Relaxed structures: HfN

Biaxial strain was applied to HfN in the (001) plane. Positive strain is tensile. The atoms and the rest of the lattice relaxed, so that the only stress is the imposed one.

HfN (Fm-3m), -0.8% biaxial strain in the (001) plane, relaxed in PBE (VASP):
{"group": "I4/mmm", "cell": {"a": 3.181, "c": 4.549}, "sites": [["Hf", "2a", 0, 0, 0], ["N", "2b", 0, 0, 0.5]]}

HfN (Fm-3m), -1.6% biaxial strain in the (001) plane, relaxed in PBE (VASP):
{"group": "I4/mmm", "cell": {"a": 3.155, "c": 4.563}, "sites": [["Hf", "2a", 0, 0, 0], ["N", "2b", 0, 0, 0.5]]}

HfN (Fm-3m), -2.4% biaxial strain in the (001) plane, relaxed in PBE (VASP):
{"group": "I4/mmm", "cell": {"a": 3.13, "c": 4.577}, "sites": [["Hf", "2a", 0, 0, 0], ["N", "2b", 0, 0, 0.5]]}

HfN (Fm-3m), -2.4% biaxial strain in the (001) plane, other dimensions held, relaxed in PBE (VASP):
{"group": "I4/mmm", "cell": {"a": 3.13, "c": 4.535}, "sites": [["Hf", "2a", 0, 0, 0], ["N", "2b", 0, 0, 0.5]]}
